Relaxed structures: InI

In InI, every In atom was replaced by K, Ag or Tl. Each began in the structure of InI, and the atoms and the lattice relaxed within its symmetry.

KI (Cmcm), unstable to distortion according to a learned potential, relaxed in r2SCAN (VASP):
{"group": "Cmcm", "cell": {"a": 4.524, "b": 13.448, "c": 5.532}, "sites": [["I", "4c", 0, 0.1223, 0.25], ["K", "4c", 0, 0.3841, 0.25]]}

KI (Cmcm), unstable to distortion according to a learned potential, relaxed in PBEsol (VASP):
{"group": "Cmcm", "cell": {"a": 4.446, "b": 13.202, "c": 5.501}, "sites": [["I", "4c", 0, 0.1206, 0.25], ["K", "4c", 0, 0.3841, 0.25]]}

AgI (Cmcm), unstable to distortion according to a learned potential, relaxed in r2SCAN (VASP):
{"group": "Cmcm", "cell": {"a": 4.074, "b": 13.586, "c": 4.193}, "sites": [["Ag", "4c", 0, 0.4243, 0.25], ["I", "4c", 0, 0.1327, 0.25]]}

AgI (Cmcm), unstable to distortion according to a learned potential, relaxed in PBEsol (VASP):
{"group": "Cmcm", "cell": {"a": 4.014, "b": 12.773, "c": 4.13}, "sites": [["Ag", "4c", 0, 0.4217, 0.25], ["I", "4c", 0, 0.136, 0.25]]}

AgI (Cmcm), held on the lattice of InI, relaxed in r2SCAN (VASP):
{"group": "Cmcm", "cell": {"a": 4.881, "b": 12.888, "c": 4.818}, "sites": [["Ag", "4c", 0, 0.3459, 0.75], ["I", "4c", 0, 0.1316, 0.75]]}

AgI (Cmcm), held on the lattice of InI, relaxed in PBEsol (VASP):
{"group": "Cmcm", "cell": {"a": 4.743, "b": 12.463, "c": 4.69}, "sites": [["Ag", "4c", 0, 0.3513, 0.75], ["I", "4c", 0, 0.1318, 0.75]]}
